Relaxed structures from a DFT study of Si on O's site in BaTiO3 (P4mm)

They can include metastable forms and reference structures, such as a clean host or a free molecule. Learned potentials proposed many of the starting structures, and made any amorphous part.

A periodic cell (Ba26O77SiTi26, charge +3, atomic moments summing to 0.8 μB), relaxed in r2SCAN:
130
Lattice="11.9159 3.972 0 0 11.9159 -4.1134 3.972 0 12.3402" pbc="T T T"
Ti 9.829 9.984 -2.269
Ti 5.924 9.923 -2.182
Ti 9.948 13.887 -2.171
Ti 1.985 9.796 -2.149
O 1.985 7.922 -1.993
O 5.956 7.932 -2.017
O 3.984 9.893 -1.993
O 7.922 9.947 -2.044
O 5.977 11.894 -1.991
O 9.89 11.94 -2.039
O 7.96 13.916 -1.996
O 11.911 13.888 -2.004
O 2.057 11.777 -1.877
Ba 11.576 8.249 -0.258
Ba 4.038 4.012 -0.056
Ba 7.92 3.963 -0.05
Ba 3.972 7.919 -0.019
Ba 7.879 7.947 -0.046
Ba 7.931 11.902 -0.006
Ba 11.864 11.927 -0.027
O 5.945 1.976 0.143
O 5.945 5.947 0.135
O 1.945 5.954 0.094
O 9.905 5.976 0.052
O 9.911 13.889 0.133
O 1.98 9.89 0.158
O 5.972 9.889 0.176
O 9.822 10.001 0.159
Ba 4.115 11.752 0.164
Si 1.372 2.591 0.874
O 1.957 3.79 1.879
Ti 1.918 6.038 1.929
Ti 9.812 5.957 1.909
O 12.086 5.964 1.866
Ti 6.065 1.957 1.976
Ti 5.88 5.926 1.977
Ti 1.95 9.944 1.991
Ti 5.957 9.87 2.03
Ti 9.859 9.94 2.017
Ti 9.889 13.882 1.979
O 5.957 3.958 2.128
O 9.969 4 2.086
O 3.954 5.901 2.103
O 7.969 5.944 2.087
O 1.964 7.894 2.115
O 5.95 7.909 2.149
O 9.946 7.925 2.085
O 3.965 9.889 2.148
O 11.918 9.895 2.093
O 5.958 11.894 2.148
O 11.907 13.882 2.122
O 13.897 15.861 2.137
O 4.081 1.898 2.236
O 7.934 9.898 2.172
O 9.913 11.91 2.153
Ti 2.366 1.575 2.623
Ba 11.853 3.91 4.15
Ba 7.948 3.965 4.099
Ba 3.949 7.918 4.103
Ba 7.935 7.914 4.108
Ba 11.898 7.924 4.084
Ba 3.965 11.881 4.122
Ba 7.918 11.912 4.118
Ba 11.883 11.904 4.099
Ba 4.003 3.993 4.154
O 5.953 5.941 4.227
O 9.975 5.944 4.2
O 5.948 9.927 4.248
O 9.91 9.918 4.216
O 13.883 9.856 4.192
O 9.885 13.899 4.248
O 13.878 13.884 4.221
O 5.968 1.967 4.258
O 1.947 1.993 4.351
Ti 13.87 9.901 6.05
Ti 5.956 1.971 6.088
Ti 5.955 5.939 6.077
Ti 9.931 5.943 6.059
Ti 5.946 9.894 6.084
Ti 9.91 9.913 6.063
Ti 9.898 13.898 6.077
Ti 13.87 13.855 6.052
O 3.956 1.967 6.25
O 7.935 1.98 6.243
O 5.943 3.967 6.221
O 9.922 3.962 6.22
O 3.961 5.949 6.2
O 7.945 5.946 6.2
O 5.949 7.946 6.222
O 9.915 7.938 6.201
O 3.954 9.921 6.212
O 7.923 9.936 6.223
O 11.892 9.923 6.19
O 9.895 11.917 6.223
O 13.88 11.91 6.185
O 11.892 13.897 6.217
O 11.906 5.938 6.254
Ti 13.893 5.941 6.294
O 13.888 7.937 6.251
O 5.919 11.968 6.287
Ba 11.874 3.945 8.221
Ba 3.95 3.996 8.191
Ba 7.937 3.975 8.191
Ba 3.957 7.919 8.166
Ba 7.94 7.919 8.177
Ba 11.871 7.941 8.195
Ba 7.947 11.887 8.191
Ba 11.882 11.92 8.156
Ba 15.828 15.799 8.164
O 5.934 1.995 8.32
O 5.958 5.949 8.33
O 9.911 5.95 8.333
O 13.886 5.939 8.297
O 9.897 9.931 8.324
O 13.847 9.965 8.258
O 13.89 13.903 8.333
O 5.954 9.915 8.358
Ti 5.904 1.994 10.119
Ti 5.952 5.918 10.17
Ti 13.86 5.925 10.207
Ti 9.912 5.963 10.162
O 13.82 7.981 10.237
O 3.933 2.022 10.336
O 5.905 3.988 10.349
O 9.915 3.969 10.334
O 13.886 3.986 10.315
O 7.928 5.95 10.329
O 11.906 5.946 10.317
O 15.838 9.995 10.252
O 7.875 2.008 10.404

A periodic cell (Ba12O35SiTi12, charge +2), relaxed in r2SCAN:
60
Lattice="-3.972 -7.944 -4.1134 3.972 -7.944 4.1134 -7.944 3.972 4.1134" pbc="T T T"
Ti -5.962 -5.964 -2.196
O -3.934 -9.92 -2.086
O -3.873 -6.015 -2.113
O -1.933 -7.995 -1.968
O -7.918 -5.918 -2.003
Ti -1.955 -6.004 -1.92
Ba -3.996 -11.893 0.018
Ba -0.036 -11.896 0.023
Ba -3.963 -7.969 -0.036
Ba -0.016 -8.015 0.016
O -1.978 -6.004 0.049
Ba -3.95 -4.001 -0.017
Ba -0.034 -3.946 -0.021
O -2.002 -2.007 0.024
Ba -0.102 -0.032 0.004
O -2.008 -13.888 0.091
O -9.899 -5.928 0.079
O -2.073 -9.956 0.232
O -5.839 -6.037 0.154
Ba -7.638 -4.289 0.163
O -5.914 -2.005 0.156
Ti -6.42 -9.68 1.585
Ti -9.996 -5.955 1.941
Ti 1.834 -5.909 1.927
O -5.981 -7.922 2.038
Ti -5.94 -6.032 2.045
Ti -2.022 -5.954 2.011
O -2.001 -4.014 2.04
Ti -5.982 -2.067 1.992
Ti -2.047 -1.985 1.967
O -9.892 -0.088 2.035
O -1.937 -11.965 2.147
O -0.007 -9.965 2.122
Ti -1.97 -9.949 2.07
O 1.941 -7.967 2.082
O -7.896 -6.016 2.149
O -3.938 -5.985 2.147
O -0.052 -5.963 2.119
O 1.931 -3.969 2.098
O -7.898 -2.011 2.126
O -3.967 -1.974 2.106
O -1.993 0 2.054
O -5.962 0.082 2.102
O -2.003 -7.951 2.154
O -5.903 -3.973 2.153
O -5.933 -11.642 2.345
O -3.985 -10.023 2.487
Si -5.385 -10.381 3.415
O -1.908 -2.025 3.93
Ba -4.057 0.073 3.975
Ba -0.021 -7.942 4.107
Ba -4.027 -4.008 4.078
Ba -3.905 -7.844 4.193
O -5.939 -5.992 4.227
O -6.019 -1.966 4.202
O -1.986 -5.862 4.271
Ti -2.004 -5.999 6.141
Ti -5.988 -5.921 6.13
O -3.94 -5.889 6.233
O -4.156 -1.939 6.173

A periodic cell (Ba12O35SiTi12, charge +2), relaxed in r2SCAN:
60
Lattice="-3.972 -7.944 -4.1134 3.972 -7.944 4.1134 -7.944 3.972 4.1134" pbc="T T T"
Ti -2.039 -9.986 -2.113
Ti -5.997 -6.012 -2.119
O -3.931 -10 -1.967
O -1.972 -7.963 -1.977
O -6.02 -7.917 -1.964
O -3.989 -5.972 -1.986
O -7.97 -5.928 -1.958
O -1.919 -11.94 -1.939
Ti -2.049 -6.029 -1.929
Ba -3.921 -7.899 -0.123
Ba -0.034 -11.853 0.026
Ba -7.86 -4.02 0.03
Ba -4.003 -3.981 -0.026
Ba -0.021 -4.029 0.025
O -2.002 -13.922 0.142
O -1.927 -9.909 0.099
O -9.94 -6.003 0.145
O -1.997 -5.98 0.059
O -5.941 -5.91 0.122
O -2.082 -2.119 0.116
O -5.978 -1.973 0.135
Ba -0.337 -0.337 0.174
Ti -5.621 -9.542 1.629
Ti -1.907 -9.962 1.941
O -3.859 -9.85 1.996
Ti -2.074 -6.004 2.035
Ti -6.007 -5.858 1.979
Ti -2.131 -2.138 2.048
Ti -5.999 -1.993 1.967
O -9.946 -0.081 2.014
O -1.984 -11.868 2.105
O 0.017 -9.927 2.115
O -1.951 -7.896 2.138
O -5.868 -7.807 2.055
O 0.041 -5.958 2.143
Ti 1.896 -5.996 2.066
O -7.885 -5.942 2.111
O -3.917 -5.93 2.132
O -1.98 -4.026 2.104
O -7.977 -2.005 2.06
O -4.021 -2.007 2.109
O 1.997 -7.974 2.16
O -5.94 -3.935 2.155
O -5.97 0.007 2.157
O -6.018 -11.844 2.447
O -7.721 -9.983 2.413
Si -6.446 -10.499 3.445
O -2.053 -2.08 3.975
Ba -0.039 -7.965 4.131
Ba -3.959 -7.926 4.14
Ba -7.92 -3.969 4.133
Ba 0.009 -4.015 4.119
Ba -4.018 0.008 4.118
O -5.945 -5.958 4.238
Ba -3.989 -3.976 4.215
O -1.999 -5.911 4.318
O -5.904 -1.991 4.334
Ti -5.965 -6.01 6.087
Ti -2.008 -6.015 6.189
O -3.993 -6.001 6.266

A periodic cell (Ba12O35SiTi12, charge +4), relaxed in r2SCAN:
60
Lattice="-3.972 -7.944 -4.1134 3.972 -7.944 4.1134 -7.944 3.972 4.1134" pbc="T T T"
Ti -6.142 -5.925 -2.219
O -3.963 -9.932 -2.035
O -5.876 -7.907 -2.036
O -2.002 -7.876 -2.017
O -7.943 -5.993 -2.017
Ti -1.807 -6.009 -1.847
Ba -0.342 -11.518 0.007
O -5.978 -9.871 -0.005
Ba -7.948 -7.911 0.031
Ba -3.957 -7.922 -0.032
Ba 0.018 -7.896 0.047
O -9.932 -5.92 0.041
O -2.057 -5.94 0.004
Ba -7.917 -3.981 -0.017
Ba -3.989 -3.948 -0.026
Ba -0.135 -0.239 -0.021
O -2.083 -13.866 0.066
O -5.951 -1.964 0.13
O -2.024 -2.03 0.114
O -2.079 -9.781 0.185
O -5.893 -6.031 0.197
O 0.46 -13.718 1.187
Ti -5.738 -10.157 1.756
Ti -9.994 -5.944 1.879
Ti -1.991 -9.792 2.033
Ti 1.898 -6.024 2.04
Ti -6.009 -5.787 2.034
Ti -5.888 -1.918 1.97
Ti -2.023 -1.95 1.956
O -1.954 -11.983 2.146
O -3.941 -9.939 2.073
O -0.003 -9.901 2.116
O -9.903 -7.852 2.077
O -1.976 -7.92 2.141
O 2.003 -7.921 2.115
O -3.962 -6.012 2.141
O -7.92 -5.889 2.07
Ti -2.083 -5.894 2.129
O 0.028 -5.949 2.056
O -5.921 -3.96 2.109
O -2.005 -4.004 2.111
O -7.901 -1.996 2.134
O -3.962 -1.973 2.102
O -9.857 0.039 2.085
O -5.923 -0.009 2.117
O -7.737 -10.05 2.586
O -6.081 -8.359 2.808
Si -6.634 -9.656 3.852
Ba 0.022 -3.982 3.983
Ba 0.007 -7.947 4.077
O -1.964 -5.989 4.147
Ba -4.015 -3.968 4.13
Ba -7.924 -0.011 4.13
Ba -3.921 -7.928 4.164
O -5.982 -5.917 4.198
O -5.854 -1.968 4.31
Ti -6.002 -6.04 6.041
Ti -2.048 -5.996 6.06
O -1.895 -4.044 6.073
O -3.923 -5.964 6.16

A periodic cell (Ba12O35SiTi12, charge +4), relaxed in r2SCAN:
60
Lattice="-3.972 -7.944 -4.1134 3.972 -7.944 4.1134 -7.944 3.972 4.1134" pbc="T T T"
Ti -5.938 -5.955 -2.208
O -3.93 -9.917 -2.074
O -3.879 -6.009 -2.101
O -7.935 -5.887 -1.972
Ti -1.934 -5.924 -1.933
Ba -3.949 -11.893 -0.009
Ba -3.947 -7.961 -0.029
Ba -0.033 -7.993 0.001
O -1.981 -5.988 0.034
Ba -3.974 -4.007 -0.032
Ba -0.032 -3.915 -0.02
O -2.004 -1.992 0.009
Ba -0.07 -0.001 0.02
O -2.003 -13.882 0.092
Ba -0.074 -11.88 0.052
O -9.889 -5.912 0.062
Ba -7.703 -4.247 0.139
O -2.042 -9.941 0.226
O -5.879 -1.988 0.188
O -5.891 -6.159 0.283
Ti -6.514 -9.937 1.452
Ti -10.003 -5.923 1.943
Ti 1.791 -5.874 1.88
Ti -2.072 -1.965 1.888
Ti -2.017 -5.93 1.964
O -2.017 -4.005 2.035
Ti -5.979 -1.998 1.993
O -9.866 -0.088 2.045
O 0.029 -9.971 2.12
Ti -1.917 -9.903 2.061
O 1.929 -7.981 2.06
O -1.949 -7.932 2.149
Ti -5.952 -5.888 2.121
O -0.07 -5.947 2.103
O -9.851 -4.024 2.079
O -5.919 -4.03 2.135
O 1.939 -3.987 2.074
O -7.882 -2.009 2.122
O -3.962 -1.987 2.11
O -2.007 -0.002 2.052
O -5.922 0.059 2.125
O -1.937 -11.977 2.169
O -7.859 -6.102 2.163
O -3.945 -6.049 2.154
O -5.893 -11.295 2.533
O -3.826 -9.947 2.516
O -5.903 -8.601 2.561
Si -5.201 -9.953 3.425
O -1.955 -1.999 3.912
Ba -4.065 -4.062 4.011
Ba -4.043 0.1 4.01
Ba -0.001 -7.904 4.091
O -5.922 -6.017 4.201
O -6.043 -1.971 4.164
Ba -3.765 -7.693 4.269
O -1.948 -5.783 4.34
Ti -5.983 -5.866 6.129
O -4.209 -2.025 6.062
Ti -1.95 -6.041 6.194
O -3.896 -5.834 6.256

A periodic cell (Ba12O35SiTi12, charge +3, atomic moments summing to 0.8 μB), relaxed in r2SCAN:
60
Lattice="-3.972 -7.944 -4.1134 3.972 -7.944 4.1134 -7.944 3.972 4.1134" pbc="T T T"
Ti -5.941 -5.964 -2.166
O -3.958 -6.003 -2.002
O -2.005 -4.026 -2.004
Ti -2.009 -5.94 -1.821
Ba -3.983 -7.959 -0.025
Ba -0.009 -7.939 0.018
O -1.996 -6.016 0.048
Ba -7.911 -4.037 0.016
Ba -4.007 -3.996 0.016
Ba -0.015 -0.103 0.016
O -1.935 -13.919 0.099
O -9.882 -6.021 0.069
O -1.961 -2.051 0.063
O -5.981 -2.017 0.119
Ba -0.304 -11.612 0.214
O -2.052 -9.856 0.179
O -5.957 -6.067 0.232
Ti -5.636 -10.425 1.578
Ti -9.964 -5.946 1.912
Ti -2.011 -1.976 1.945
Ti 1.916 -5.993 1.994
O -9.934 -3.979 2.019
O 0.054 -2.057 2.049
Ti -5.945 -2.047 1.97
O -3.927 -10.017 2.08
Ti -1.976 -9.818 2.064
O -9.852 -7.997 2.124
O 0.072 -6.017 2.081
Ti -6.046 -5.942 2.06
Ti -2.084 -5.938 2.121
O -1.964 -4.084 2.078
O -5.963 -4.018 2.143
O -3.978 -2.058 2.061
O -7.978 -2.018 2.07
O -5.932 -0.083 2.129
O -1.952 -0.08 2.06
O -3.947 1.861 2.101
O -2.009 -12.011 2.162
O -0.019 -9.923 2.162
O -1.992 -7.966 2.156
O -7.938 -5.967 2.155
O -3.943 -6.013 2.15
O -7.612 -9.957 2.31
O -5.998 -8.01 2.437
Si -6.455 -9.323 3.367
Ba 0.112 -4.087 3.96
O -1.959 -2.047 3.954
Ba 0.054 -7.992 4.107
Ba -4.021 -4.041 4.098
Ba -3.935 -0.071 4.147
Ba -7.931 -0.033 4.117
Ba -3.895 -7.936 4.21
O -1.939 -6.038 4.172
O -5.968 -5.961 4.274
O -5.882 -2.034 4.263
Ti -1.915 -6.132 6.099
Ti -5.912 -5.972 6.134
O -3.932 -6.036 6.205
O -1.895 -4.177 6.175
O -5.866 -3.993 6.25

A periodic cell (Ba12O35SiTi12, charge +3, atomic moments summing to 0.7 μB), relaxed in r2SCAN:
60
Lattice="-3.972 -7.944 -4.1134 3.972 -7.944 4.1134 -7.944 3.972 4.1134" pbc="T T T"
Ti -5.881 -5.922 -2.182
O -3.971 -5.943 -2.064
O -7.953 -5.938 -1.992
O -2.017 -3.974 -2.006
Ti -1.928 -5.883 -1.859
Ba -3.916 -11.905 -0.066
Ba -0.153 -11.812 0.035
Ba -0.043 -7.966 -0.009
Ba -3.978 -7.943 0.018
O -2 -5.962 0.033
O -9.908 -5.917 0.043
Ba -3.994 -3.949 -0.005
O -2.007 -1.964 0.046
O -1.995 -13.868 0.1
Ba -7.862 -4.036 0.053
O -5.998 -1.945 0.116
O -2.102 -9.909 0.211
O -5.965 -6.056 0.204
Ti -6.291 -10.242 1.57
Ti -9.937 -5.908 1.905
Ti -1.947 -1.911 1.918
Ti -5.968 -5.911 2.037
Ti -1.975 -5.886 2.037
O -2.015 -4.005 2.038
O -9.945 -3.941 2.029
O -0.005 -1.969 2.015
Ti -5.918 -1.944 1.966
O -2.012 0.011 2.046
Ti -1.914 -9.869 2.066
O -0.073 -9.923 2.111
O -2.027 -7.932 2.135
O 1.928 -7.929 2.063
O -7.986 -5.986 2.124
O -3.992 -5.983 2.117
O -0.042 -5.95 2.058
O -6.001 -4.013 2.095
O 1.952 -3.965 2.05
O -7.989 -1.955 2.084
O -4.033 -1.993 2.072
O -5.933 0.035 2.125
O -2.043 -11.922 2.157
O -4.27 -9.9 2.447
O -6.002 -8.13 2.429
Si -5.495 -9.359 3.483
O -1.955 -1.96 3.942
Ba -4.079 -4.021 3.962
Ba 0.05 -7.919 4.077
Ba -3.984 0.034 4.072
Ba -7.944 0.062 4.098
O -5.969 -5.96 4.22
O -1.899 -5.882 4.187
O -6.033 -1.982 4.152
Ba -3.666 -7.637 4.281
Ti -6.052 -1.967 5.988
Ti -1.843 -5.951 6.144
Ti -5.897 -5.917 6.1
O -2.056 -4.03 6.139
O -4.076 -2.046 6.067
O -4.011 -5.92 6.222
Ba -3.994 -3.935 8.198

A periodic cell (Ba12O35SiTi12, charge +4), relaxed in HSE06:
60
Lattice="-3.972 -7.944 -4.1134 3.972 -7.944 4.1134 -7.944 3.972 4.1134" pbc="T T T"
Ti -6.044 -5.948 -2.309
O -4.071 -5.684 -2.349
O -5.923 -7.8 -2.113
Ba -0.294 -11.661 -0.222
Ba -4.014 -7.95 -0.062
Ba -7.921 -3.946 -0.125
Ba -3.941 -3.945 -0.122
O -1.953 -1.984 0.042
O -5.978 -9.794 0.121
O -2.062 -9.82 0.145
O -5.93 -5.919 0.067
O -5.929 -1.938 0.08
Ba 0.208 -8.136 0.225
O -2.013 -5.955 0.155
Ti -9.986 -6.021 1.772
Ti -5.963 -10.113 1.915
Ti -1.97 -9.945 1.948
Ti -5.927 -5.66 1.873
Ti -1.956 -2.039 1.854
Ti -5.803 -1.897 1.858
O -7.847 -6.027 2.002
O -9.852 -4.132 2.034
O -5.894 -3.883 2.025
O 1.92 -3.937 1.988
O -3.928 -1.907 2.034
O 0.019 -1.944 1.994
O -5.923 0.061 2.031
O -2.105 -11.811 2.059
O -0.082 -9.889 2.07
O -4.138 -9.779 2.115
O -2.001 -7.862 2.134
O -4.105 -6.056 2.087
Ti -1.901 -6.048 2.091
O -0.071 -5.948 2.059
O -2.005 -3.872 2.066
O -7.742 -1.972 2.099
Ti -9.274 -2.601 2.708
O -6.199 -9.442 3.836
Ba 0.071 -7.947 4.014
Ba -3.931 -3.929 3.994
Ba -0.009 -3.911 4.003
Ba -3.93 0.047 3.97
Ba -3.924 -7.911 4.058
O 1.891 -5.882 4.122
Ba -7.924 0.021 4.06
O -5.968 1.997 4.104
O -5.924 -5.924 4.176
O -1.996 -5.908 4.154
O -5.953 -1.976 4.198
Si -6.529 -9.281 5.419
O -6.106 -7.823 6.011
Ti -1.934 -6.012 5.995
Ti -5.819 -5.888 6.005
Ti -5.868 -1.946 5.979
O -0.05 -5.893 6.14
O -4.023 -1.879 6.112
O -3.977 -5.97 6.163
O -5.917 -3.964 6.178
O -2.026 -3.949 6.178
Ba -4.015 -3.949 8.15

A periodic cell (Ba12O35SiTi12, charge +3, net moment 1 μB), relaxed in HSE06:
60
Lattice="-3.972 -7.944 -4.1134 3.972 -7.944 4.1134 -7.944 3.972 4.1134" pbc="T T T"
Ti -6.065 -5.998 -2.251
O -3.85 -5.895 -2.232
O -3.944 -9.886 -2.083
O -5.919 -7.862 -2.068
O -1.902 -8.049 -1.961
Ti -1.532 -6.362 -1.517
Ba -0.336 -11.603 -0.28
Ba -7.924 -4.018 -0.07
Ba -3.949 -4.033 -0.074
Ba -4.03 -7.991 -0.014
O -9.949 -5.925 0.019
O -2 -13.852 0.06
O -5.96 -9.9 0.085
Ba 0.124 -8.081 0.144
O -5.894 -5.955 0.093
O -5.925 -2.013 0.127
O -1.956 -2.042 0.066
O -2.073 -9.854 0.213
O -1.964 -5.978 0.216
Ti -10.022 -5.982 1.797
Ti -6.056 -9.938 1.866
Ti -5.981 -6.019 1.895
Ti -5.816 -2.119 1.925
Ti -1.976 -2.074 1.891
O -9.928 -0.192 1.939
Ti -2.11 -10.003 2.019
O -7.916 -5.924 2.01
O 1.929 -3.918 2.001
O -3.933 -13.861 2.065
O -1.98 -11.87 2.097
O 0.083 -9.966 2.096
O -7.944 -9.86 2.114
O -5.953 -7.896 2.099
Ti -2.026 -6.07 2.136
O -3.908 -5.971 2.128
O 0.053 -5.965 2.107
O -5.859 -3.962 2.097
O -1.944 -3.894 2.099
O -3.928 -1.963 2.075
O -5.925 0.069 2.08
O -5.975 -11.79 2.151
O -3.986 -9.89 2.196
O -1.938 -7.903 2.19
O -7.784 -2.071 2.191
Ba -3.963 -0.001 4.011
Ba 0.015 -7.978 4.083
Ba -3.939 -7.938 4.077
Ba -3.963 -3.995 4.074
Ba -0.054 -3.973 4.082
Ba -7.912 -0.004 4.098
O -5.955 -5.985 4.249
O -1.974 -5.928 4.188
O -5.925 -2.005 4.252
Si -6.611 -9.289 5.042
Ti -5.999 -1.974 6.041
Ti -2.058 -6.048 6.061
Ti -6.004 -5.914 6.06
O -3.932 -5.996 6.191
O -5.928 -4.018 6.197
Ba -4.046 -3.998 8.122

A periodic cell (Ba12O35SiTi12, charge +2), relaxed in HSE06:
60
Lattice="-3.972 -7.944 -4.1134 3.972 -7.944 4.1134 -7.944 3.972 4.1134" pbc="T T T"
O -3.824 -5.895 -2.265
Ti -6.042 -5.986 -2.246
O -3.95 -9.9 -2.078
O -5.912 -7.869 -2.065
O -1.895 -8.091 -1.933
Ti -1.551 -6.371 -1.545
Ba -0.315 -11.63 -0.243
Ba -7.938 -4.005 -0.064
Ba -3.941 -4.039 -0.103
Ba -4.032 -7.987 -0.026
O -9.948 -5.932 0.033
O -2.002 -13.861 0.062
O -5.956 -9.901 0.104
Ba 0.112 -8.08 0.146
O -5.884 -5.938 0.074
O -5.926 -2.007 0.124
O -1.961 -2.05 0.077
O -2.087 -9.857 0.221
O -2.009 -5.935 0.243
Ti -10.015 -5.998 1.813
Ti -6.07 -9.921 1.901
Ti -5.966 -6.016 1.885
Ti -5.831 -2.12 1.922
Ti -1.983 -2.068 1.896
Ti -2.114 -9.982 2.018
O -5.945 -7.887 2.048
O -7.905 -5.935 1.998
O 1.932 -3.935 2.011
O -3.921 -13.856 2.073
O -1.983 -11.871 2.103
O 0.075 -9.959 2.104
O -7.968 -9.872 2.083
O 2.011 -7.979 2.093
O -3.931 -5.97 2.147
Ti -2.014 -6.044 2.091
O 0.03 -5.962 2.113
O -5.859 -3.962 2.086
O -1.956 -3.897 2.123
O -3.927 -1.957 2.085
O -5.923 0.071 2.086
O -5.982 -11.79 2.168
O -3.99 -9.888 2.206
O -1.954 -7.906 2.186
O -7.765 -2.074 2.213
Ba -3.955 0.003 4.011
Ba 0.014 -7.968 4.077
Ba -3.941 -7.929 4.07
Ba -3.97 -3.99 4.076
Ba -0.052 -3.971 4.087
Ba -7.915 -0.014 4.089
O -5.958 -5.971 4.239
O -1.979 -5.92 4.219
O -5.933 -2.007 4.251
Si -6.503 -9.353 4.977
O -5.953 -8.088 6.023
Ti -6.006 -5.951 6.039
Ti -5.989 -1.988 6.039
Ti -2.057 -6.037 6.066
O -3.939 -5.991 6.197
Ba -4.047 -4.001 8.133

A periodic cell (Ba12O35SiTi12, charge +1, net moment 1 μB), relaxed in HSE06:
60
Lattice="-3.972 -7.944 -4.1134 3.972 -7.944 4.1134 -7.944 3.972 4.1134" pbc="T T T"
Ti -5.933 -6.008 -2.184
O -3.907 -9.953 -2.059
O -1.985 -11.959 -2.001
O -5.993 -7.923 -2.024
O -3.994 -5.993 -1.954
O -7.961 -5.909 -1.996
O -1.96 -8.036 -1.927
Ti -2.007 -5.964 -1.887
Ba -3.982 -7.977 -0.08
Ba -0.059 -11.858 -0.022
Ba -7.742 -4.155 0.017
Ba -3.99 -3.964 -0.047
Ba -0.034 -3.961 -0.001
Ba -0.211 -0.151 0.033
O -1.95 -13.915 0.119
O -1.949 -9.946 0.116
O -9.899 -5.981 0.107
O -1.977 -6.018 0.117
O -5.894 -5.943 0.129
O -2.009 -2.047 0.101
O -5.99 -2.006 0.152
Ti -6.151 -9.712 1.721
Ti -2.1 -9.976 1.935
Ti -5.981 -5.984 1.948
O -3.89 -9.868 1.984
O -5.936 -7.875 1.957
Ti -2.032 -6.014 1.977
Ti -10.002 -5.915 1.952
Ti -6.046 -2.086 1.971
Ti -2.105 -2.091 1.99
O -9.888 -0.154 2.039
O -1.962 -11.9 2.092
O 0.094 -9.964 2.101
O 2.008 -7.986 2.083
O -7.848 -5.97 2.094
O -3.903 -5.971 2.128
O 0.027 -5.961 2.108
O -5.899 -3.97 2.13
O -1.981 -3.996 2.068
O -3.954 -2.001 2.102
O -5.949 0.018 2.084
O -1.928 -7.91 2.152
O -7.883 -2.039 2.198
O -5.952 -11.457 2.723
Si -5.898 -10.247 3.941
O -1.926 -2.061 4.002
Ba -4.019 0.043 4.01
Ba -0.012 -7.969 4.071
Ba -3.935 -7.903 4.067
Ba -7.94 -4.026 4.114
Ba -4.014 -4.019 4.082
Ba 0.005 -3.998 4.074
O -5.916 -6.003 4.244
O -5.98 -1.975 4.211
O -1.975 -5.867 4.314
Ti -6.036 -1.914 6.015
O -3.983 -1.906 6.024
Ti -2.005 -6.12 6.14
Ti -6.018 -5.9 6.072
O -3.895 -5.935 6.252

A periodic cell (Ba12O35SiTi12), relaxed in HSE06:
60
Lattice="-3.972 -7.944 -4.1134 3.972 -7.944 4.1134 -7.944 3.972 4.1134" pbc="T T T"
Ti -5.912 -5.96 -2.184
O -3.891 -9.911 -2.058
O -7.954 -5.97 -1.992
Ti -2.002 -5.924 -1.94
O -1.984 -3.911 -1.9
O -4.094 -5.942 -1.841
Ba -0.206 -11.768 0.035
Ba -3.985 -7.938 -0.038
Ba -0.025 -7.942 0.02
Ba -7.888 -4.01 -0.042
Ba -4.02 -3.928 -0.014
Ba -0.004 -3.918 0.004
O -1.943 -13.886 0.114
O -1.99 -9.863 0.113
O -9.887 -5.924 0.108
O -6.005 -1.969 0.139
O -1.986 -1.981 0.107
O -2.004 -5.941 0.15
O -5.988 -6.108 0.293
Ti -6.005 -10.161 1.737
O -3.942 -9.998 1.94
Ti -2.102 -9.895 1.947
Ti -9.959 -5.949 1.916
Ti -1.955 -5.925 1.969
O -9.917 -3.884 2.043
Ti -6.04 -1.903 1.996
Ti -2.076 -1.946 1.966
O -2 -11.913 2.132
O 0.036 -9.921 2.11
O -1.992 -7.955 2.113
O -9.91 -7.933 2.065
O 1.979 -7.909 2.095
O -0.014 -5.963 2.067
Ti -5.972 -5.819 2.072
O -5.953 -4.006 2.113
O -1.989 -4.007 2.107
O -3.938 -2.003 2.083
O -5.911 -0.006 2.131
O -1.999 0.001 2.056
O -7.923 -5.973 2.165
O -4.002 -6.011 2.155
O -7.845 -1.956 2.243
O -5.967 -8.414 2.739
Si -5.968 -9.656 3.98
Ba 0.021 -7.954 4.048
Ba -3.99 -4.023 4.043
Ba 0.048 -3.996 3.991
O -1.945 -1.931 3.997
Ba 3.917 -8.007 4.055
Ba -3.984 0.018 4.077
Ba -3.798 -7.797 4.157
O -5.961 -5.952 4.244
O -1.909 -5.981 4.209
O -5.952 -2.001 4.183
Ti -1.926 -5.961 6.04
O -3.99 -2.074 6.004
Ti -5.909 -2.031 5.994
Ti -6.002 -6.003 6.087
O -1.966 -4.054 6.061
O -3.92 -5.961 6.205

A periodic cell (Ba12O35SiTi12, charge -1, net moment 1 μB), relaxed in HSE06:
60
Lattice="-3.972 -7.944 -4.1134 3.972 -7.944 4.1134 -7.944 3.972 4.1134" pbc="T T T"
Ti -5.968 -5.983 -2.164
O -1.95 -11.957 -2.008
O -3.906 -9.947 -2.037
O -5.932 -7.903 -2.013
O -7.891 -5.95 -2.013
O -3.955 -5.948 -1.897
O -1.958 -8.047 -1.831
Ti -2.055 -5.946 -1.82
O -1.967 -3.869 -1.807
Ba -0.101 -11.834 -0.026
Ba -4 -7.967 -0.015
Ba 0.019 -7.988 0.02
Ba -7.852 -4.086 -0.027
Ba -4.024 -3.936 0.03
Ba -0.112 -0.09 -0.029
O -1.92 -13.89 0.14
O -1.957 -9.952 0.138
O -9.895 -5.892 0.121
O -5.933 -5.946 0.132
O -6.015 -1.985 0.144
O -1.989 -1.955 0.142
O -1.939 -5.966 0.216
Ti -6.088 -9.937 1.789
Ti -6 -6.02 1.947
Ti 1.899 -9.993 2.021
O -3.91 -9.931 1.994
Ti -2.092 -9.937 1.965
O -5.946 -7.928 1.971
Ti -2.008 -5.968 2.027
Ti -9.987 -5.886 1.979
Ti -6.074 -1.981 1.98
Ti -2.081 -2.02 2.014
O -1.949 -11.902 2.129
O 0.045 -9.911 2.139
O -1.963 -7.948 2.139
O 2.012 -7.903 2.118
O -7.876 -5.971 2.11
O -3.931 -5.96 2.133
O 0.028 -5.957 2.135
O -5.946 -3.961 2.124
O -1.977 -3.975 2.11
O -3.938 -1.981 2.106
O -5.936 -0.003 2.109
O -7.907 -1.976 2.214
O -1.932 -1.975 4.011
Ba -4.03 0.031 4.043
Si -5.916 -9.943 4.141
Ba -0.013 -7.954 4.103
Ba -3.895 -7.829 4.11
Ba -4.05 -4.005 4.062
Ba 0.012 -3.977 4.058
Ba -7.924 0.051 4.131
O -1.943 -5.965 4.212
O -5.978 -1.984 4.222
O -5.953 -6.017 4.273
Ti -6.009 -1.984 6.037
Ti -2.017 -5.896 6.055
O -1.964 -3.993 6.054
O -3.945 -1.993 6.061
O -3.886 -5.945 6.219
